Crystal record: In2BiTe (P4/mmm)

This crystal was modelled from In2SbSe (P4/mmm) by replacing Sb by Bi, then replacing Se by Te.

How was it computed?
Structure relaxed by r2SCAN in our DFT code. Relaxed separately: the hybrid HSE06 (our DFT code), PBEsol (our DFT code) and r2SCAN+SOC (our DFT code).

Computing times, on virtual CPUs of a shared AMD EPYC server
Method | k-points | One run
r2SCAN (our DFT code) | 9×9×7 | 42 s on 1 CPU
r2SCAN (VASP) | 9×9×7 | not given
PBEsol (our DFT code) | 9×9×7 | 37 s on 1 CPU
r2SCAN+SOC (our DFT code) | 9×9×7 | 86 s on 1 CPU
HSE06 (our DFT code) | 7×7×6 | 54 s on 4 CPUs
HISS (our DFT code) | 7×7×6 | 46 s on 4 CPUs
One run is the wall time to compute the 4-atom cell from scratch, at fixed geometry with those k-points, plus any analysis of its bands, orbitals and charges, which differs between methods.

HSE06 tends to make a metal's bands too wide and its moments too large, so a GGA is often nearer to measurement. The density of states is a broadened average over interpolated bands, and can be 20% or more from the value at the Fermi level itself.

What does the calculation predict?
Property | Method and value
Formation energy (eV/atom) | r2SCAN gives −0.201, HSE06 gives −0.174, PBEsol gives −0.126, r2SCAN+SOC gives −0.202
Volume per atom (Å³) | r2SCAN gives 30.38, HSE06 gives 30.09, PBEsol gives 29.47, r2SCAN+SOC gives 30.71
Bulk modulus (GPa) | HSE06 gives 48, PBEsol gives 50
Density of states at E_F (states/eV per atom) | r2SCAN gives 0.36, HSE06 gives 0.32, PBEsol gives 0.38, r2SCAN+SOC gives 0.40
Shear modulus (GPa) | HSE06 gives 22, PBEsol gives 23
Highest phonon at Γ (cm⁻¹) | HSE06 gives 118, PBEsol gives 123

It has no band gap in r2SCAN. It has none in HSE06 or HISS either. GAM in the program VASP disagrees on the volume per atom, giving 35.15 Å³.

What is known of its stability?
At 0 K, PBEsol finds no imaginary vibration at the zone centre, though the machine-learned potential PET-OMat-S finds it unstable, with imaginary vibration at the zone centre (down to 34i cm⁻¹).

Where are the atoms?
data_In2BiTe
_symmetry_space_group_name_H-M 'P4/mmm'
_symmetry_Int_Tables_number 123
_cell_length_a 4.424
_cell_length_b 4.424
_cell_length_c 6.21
_cell_angle_alpha 90
_cell_angle_beta 90
_cell_angle_gamma 90
loop_
_atom_site_label
_atom_site_fract_x
_atom_site_fract_y
_atom_site_fract_z
Te1 0.5 0.5 0
In1 0 0 0
In2 0.5 0.5 0.5
Bi1 0 0 0.5